Relaxed structures: Co2Ag

Films of Co2Ag with (10-11) faces were cut to different thicknesses. Each has the bulk's composition, and bare surfaces. The in-plane lattice was held at the bulk's, and all atoms relaxed.

Co2Ag (P-3m1), spin-polarized, relaxed in r2SCAN:
{"group": "P-3m1", "cell": {"a": 2.644, "c": 12.928}, "sites": [["Ag", "2d", "1/3", "2/3", 0.0991], ["Co", "2d", "1/3", "2/3", 0.4217], ["Co", "2d", "1/3", "2/3", 0.7213]]}

Co2Ag (P-3m1), spin-polarized, relaxed in PBEsol:
{"group": "P-3m1", "cell": {"a": 2.616, "c": 12.771}, "sites": [["Ag", "2d", "1/3", "2/3", 0.099], ["Co", "2d", "1/3", "2/3", 0.4231], ["Co", "2d", "1/3", "2/3", 0.7221]]}

The (10-11) surface of Co2Ag (P-3m1), 4.5 Å film, spin-polarized, relaxed in r2SCAN:
12
Lattice="2.6437 0 0 -1.3219 13.1291 0 0 0 17.2145" pbc="T T F"
Ag 0 12.031 7.15
Co 0 5.484 7.342
Ag 0 1.414 7.421
Co 1.322 9.642 7.369
Co 1.322 3.693 7.995
Co 0 7.791 8.006
Co 1.322 6.138 9.208
Co 0 10.236 9.219
Co 0 4.287 9.845
Ag 1.322 12.515 9.794
Co 1.322 8.445 9.873
Ag 1.322 1.898 10.065

The (10-11) surface of Co2Ag (P-3m1), 4.5 Å film, spin-polarized, relaxed in PBEsol:
12
Lattice="2.6158 0 0 -1.3079 12.9708 0 0 0 17.2145" pbc="T T F"
Ag 0 11.78 7.184
Ag 0 1.234 7.383
Co 0 5.33 7.466
Co 1.308 9.529 7.662
Co 1.308 3.451 7.786
Co 0 7.605 7.906
Co 1.308 6.156 9.308
Co 0 10.31 9.429
Co 0 4.232 9.552
Co 1.308 8.431 9.748
Ag 1.308 12.527 9.832
Ag 1.308 1.981 10.03

The (10-11) surface of Co2Ag (P-3m1), 6.7 Å film, spin-polarized, relaxed in r2SCAN:
18
Lattice="2.6437 0 0 -1.3219 13.1291 0 0 0 19.4449" pbc="T T F"
Ag 0 11.813 7.088
Ag 0 1.231 7.33
Co 1.322 3.597 7.254
Co 0 5.601 7.274
Co 0 7.836 8.144
Co 1.322 9.792 8.303
Co 0 4.114 9.165
Co 1.322 6.09 9.245
Ag 1.322 12.454 9.58
Ag 1.322 1.875 9.865
Co 1.322 8.239 10.2
Co 0 10.215 10.28
Co 1.322 4.537 11.142
Co 0 6.493 11.301
Ag 0 13.098 12.115
Co 0 8.728 12.171
Co 1.322 10.732 12.191
Ag 0 2.516 12.357

The (10-11) surface of Co2Ag (P-3m1), 6.7 Å film, spin-polarized, relaxed in PBEsol:
18
Lattice="2.6158 0 0 -1.3079 12.9708 0 0 0 19.4449" pbc="T T F"
Ag 0 11.579 7.153
Ag 0 1.092 7.286
Co 0 5.271 7.469
Co 1.308 3.356 7.606
Co 1.308 9.481 8.044
Co 0 7.543 8.072
Co 1.308 5.968 9.39
Co 0 4.031 9.482
Ag 1.308 12.351 9.592
Ag 1.308 1.805 9.852
Co 0 10.125 9.963
Co 1.308 8.188 10.055
Co 1.308 4.675 11.401
Co 0 6.613 11.373
Co 1.308 10.8 11.839
Co 0 8.885 11.976
Ag 1.308 0.093 12.159
Ag 0 2.577 12.292

The (10-11) surface of Co2Ag (P-3m1), 8.9 Å film, spin-polarized, relaxed in r2SCAN:
24
Lattice="2.6437 0 0 -1.3219 13.1291 0 0 0 21.6752" pbc="T T F"
Ag 0 11.787 6.9
Ag 0 1.258 7.176
Co 0 5.616 7.347
Co 1.322 3.624 7.464
Co 0 7.926 8.27
Co 1.322 9.89 8.363
Co 0 4.226 9.337
Co 1.322 6.2 9.251
Ag 1.322 12.502 9.343
Ag 1.322 1.901 9.8
Co 0 10.307 10.307
Co 1.322 8.32 10.365
Co 0 6.409 11.31
Co 1.322 4.422 11.368
Ag 0 12.828 11.875
Ag 0 2.227 12.332
Co 1.322 10.503 12.338
Co 0 8.529 12.424
Co 0 4.839 13.312
Co 1.322 6.803 13.405
Co 0 11.105 14.211
Co 1.322 9.112 14.328
Ag 0 0.342 14.499
Ag 1.322 2.942 14.776

The (10-11) surface of Co2Ag (P-3m1), 8.9 Å film, spin-polarized, relaxed in PBEsol:
24
Lattice="2.6158 0 0 -1.3079 12.9708 0 0 0 21.6752" pbc="T T F"
Ag 0 11.542 6.997
Ag 0 1.125 7.211
Co 1.308 3.451 7.374
Co 0 5.426 7.393
Co 0 7.698 8.257
Co 1.308 9.672 8.429
Co 0 4.008 9.243
Co 1.308 5.967 9.349
Ag 1.308 12.247 9.412
Ag 1.308 1.781 9.775
Co 1.308 8.17 10.279
Co 0 10.142 10.423
Co 1.308 4.409 11.252
Co 0 6.381 11.397
Ag 0 12.77 11.9
Ag 0 2.304 12.263
Co 0 8.585 12.326
Co 1.308 10.543 12.432
Co 0 4.879 13.246
Co 1.308 6.853 13.418
Co 1.308 9.125 14.282
Co 0 11.1 14.301
Ag 0 0.455 14.464
Ag 1.308 3.01 14.678
